Relaxed structures: PtCu

In PtCu, every Cu atom was replaced by Ru or Rh. Each began in the structure of PtCu, and the atoms and the lattice relaxed within its symmetry.

PtCu (R-3m), relaxed in N12 (VASP):
{"group": "R-3m", "cell": {"a": 2.714, "c": 12.749}, "sites": [["Cu", "3b", 0, 0, 0.5], ["Pt", "3a", 0, 0, 0]]}

PtCu (R-3m), relaxed in LDA (Quantum ESPRESSO):
{"group": "R-3m", "cell": {"a": 2.684, "c": 12.54}, "sites": [["Cu", "3b", 0, 0, 0.5], ["Pt", "3a", 0, 0, 0]]}

PtCu (R-3m), relaxed in HSE06 (our DFT code):
{"group": "R-3m", "cell": {"a": 2.71, "c": 12.962}, "sites": [["Cu", "3b", 0, 0, 0.5], ["Pt", "3a", 0, 0, 0]]}

PtRu (R-3m), relaxed in HSE06 (our DFT code):
{"group": "R-3m", "cell": {"a": 2.72, "c": 13.248}, "sites": [["Pt", "3a", 0, 0, 0], ["Ru", "3b", 0, 0, 0.5]]}

PtRh (R-3m), relaxed in N12 (VASP):
{"group": "R-3m", "cell": {"a": 2.735, "c": 13.351}, "sites": [["Pt", "3a", 0, 0, 0], ["Rh", "3b", 0, 0, 0.5]]}

PtRh (R-3m), relaxed in r2SCAN+SOC (our DFT code):
{"group": "R-3m", "cell": {"a": 2.742, "c": 13.38}, "sites": [["Pt", "3a", 0, 0, 0], ["Rh", "3b", 0, 0, 0.5]]}

PtRh (R-3m), relaxed in HSE06 (our DFT code):
{"group": "R-3m", "cell": {"a": 2.728, "c": 13.328}, "sites": [["Pt", "3a", 0, 0, 0], ["Rh", "3b", 0, 0, 0.5]]}

PtRh (R-3m), relaxed in vdW-DF-cx (SIESTA):
{"group": "R-3m", "cell": {"a": 2.735, "c": 13.369}, "sites": [["Pt", "3a", 0, 0, 0], ["Rh", "3b", 0, 0, 0.5]]}

PtRu (R-3m), held on the lattice of PtCu, relaxed in r2SCAN (our DFT code):
{"group": "R-3m", "cell": {"a": 2.723, "c": 12.728}, "sites": [["Pt", "3a", 0, 0, 0], ["Ru", "3b", 0, 0, 0.5]]}

PtRu (R-3m), held on the lattice of PtCu, relaxed in PBEsol (our DFT code):
{"group": "R-3m", "cell": {"a": 2.705, "c": 12.695}, "sites": [["Pt", "3a", 0, 0, 0], ["Ru", "3b", 0, 0, 0.5]]}

PtRu (R-3m), held on the lattice of PtCu, relaxed in LDA (Quantum ESPRESSO):
{"group": "R-3m", "cell": {"a": 2.684, "c": 12.539}, "sites": [["Pt", "3a", 0, 0, 0], ["Ru", "3b", 0, 0, 0.5]]}

PtRu (R-3m), held on the lattice of PtCu, relaxed in HSE06 (our DFT code):
{"group": "R-3m", "cell": {"a": 2.71, "c": 12.962}, "sites": [["Pt", "3a", 0, 0, 0], ["Ru", "3b", 0, 0, 0.5]]}
